Relaxed structures: In2SSe2

In In2SSe2, a fraction x of the In atoms was replaced by Ga. Every composition used one cell of 10 atoms with 4 of these sites, and the atoms and the lattice relaxed.

In2SSe2 (I41md), relaxed in LDA (CP2K):
{"group": "I4_1md", "cell": {"a": 7.321, "c": 11.897}, "sites": [["In", "8b", 0, 0.2391, 0.75], ["S", "4a", 0, 0, 0.3784], ["Se", "8b", 0, 0.2365, 0.967]]}

In3GaS2Se4 (Cm), relaxed in PBEsol (our DFT code):
{"group": "Cm", "cell": {"a": 13.543, "b": 7.384, "c": 7.219, "beta": 118.98}, "sites": [["Ga", "2a", 0.4977, 0.5, 0.2236], ["In", "2a", 0.4984, 0.5, 0.7529], ["In", "4b", 0.2524, 0.2589, 0.2628], ["S", "2a", 0.1097, 0, 0.5737], ["S", "2a", 0.3752, 0, 0.3776], ["Se", "2a", 0.2786, 0.5, 0.5541], ["Se", "2a", 0.2942, 0.5, 0.0377], ["Se", "4b", 0.0333, 0.2536, 0.04]]}

InGaSSe2 (Cc), relaxed in r2SCAN (our DFT code):
{"group": "Cc", "cell": {"a": 10.335, "b": 10.166, "c": 7.52, "beta": 129.08}, "sites": [["Ga", "4a", 0.2436, 0.015, 0.5008], ["In", "4a", 0.0081, 0.2546, 0.5017], ["S", "4a", 0.4727, 0.1068, 0.2294], ["Se", "4a", 0.0501, 0.0032, 0.0873], ["Se", "4a", 0.2881, 0.2548, 0.5559]]}

InGaSSe2 (Cc), relaxed in LDA (CP2K):
{"group": "Cc", "cell": {"a": 10.167, "b": 9.946, "c": 7.378, "beta": 129.14}, "sites": [["Ga", "4a", 0.2434, 0.0157, 0.4994], ["In", "4a", 0.009, 0.2568, 0.5031], ["S", "4a", 0.4764, 0.1058, 0.2397], ["Se", "4a", 0.0453, 0.005, 0.0811], ["Se", "4a", 0.2886, 0.2591, 0.5518]]}

InGa3S2Se4 (Cm), relaxed in PBEsol (our DFT code):
{"group": "Cm", "cell": {"a": 13.192, "b": 6.99, "c": 7.164, "beta": 120.05}, "sites": [["Ga", "2a", 0.4963, 0.5, 0.7645], ["Ga", "4b", 0.2519, 0.2352, 0.7435], ["In", "2a", 0.4968, 0.5, 0.2456], ["S", "2a", 0.1422, 0.5, 0.6416], ["S", "2a", 0.3763, 0.5, 0.4097], ["Se", "2a", 0.2083, 0, 0.9527], ["Se", "2a", 0.2247, 0, 0.4638], ["Se", "4b", 0.4633, 0.2364, 0.9549]]}
